Computed properties of Zr3SnGeC3 (R3m)

This crystal was modelled from SiC (F-43m) by replacing Si by Sn, then replacing 25% of the C by Ge in an ordered pattern, then replacing 75% of the Sn by Zr in an ordered pattern.

VASP relaxed the cell in PBE, with PBE PAW potentials (C, Ge_d, Zr_sv, Sn_d), a 520 eV cutoff, Gaussian smearing of 0.1 eV. A copy was also relaxed with the machine-learned potential PET-MAD-S 1.6.

Computing times, on virtual CPUs of a shared server
Method | k-points | One run
PBE (VASP) | 8×8×8 | 2.5 min on 4 CPUs
PET-MAD-S 1.6 | n/a | under 1 s on 1 CPU
One run is the wall time to compute the 8-atom cell from scratch, at fixed geometry with those k-points, plus any analysis of its bands, orbitals and charges, which differs between methods.

The cell's proportions changed by 28% as it relaxed. The density of states is a broadened average over interpolated bands, and can be 20% or more from the value at the Fermi level itself. The formation energy's elemental references include diamond-cubic C.

Property | PBE | PET-MAD-S 1.6
Formation energy (eV/atom) | 0.113 | 0.071
Volume per atom (Å³) | 17.92 | 17.64
Bulk modulus (GPa) | n/a | 95
Density of states within 0.4 eV of E_F (states/eV per atom) | 0.29 | n/a

It has no band gap in PBE, and the states at the Fermi level are mainly Zr d and C p.

At 0 K, PET-MAD-S 1.6 finds no imaginary vibration in a supercell of 64 atoms. In PBE it is unstable against its elements.

The crystal is trigonal (R3m). Its primitive cell in POSCAR format:
Zr3SnGeC3
1.0
-0.41 -0.41 -5.2679
0.41 -5.2679 -0.41
-5.2679 0.41 -0.41
Ge C Zr Sn
1 3 3 1
Direct
0.9124 0.0876 0.0876
0.4913 0.9885 0.5087
0.4913 0.5087 0.9885
0.0115 0.5087 0.5087
0.3263 0.2534 0.2534
0.7466 0.2534 0.6737
0.7466 0.6737 0.2534
0.2738 0.7262 0.7262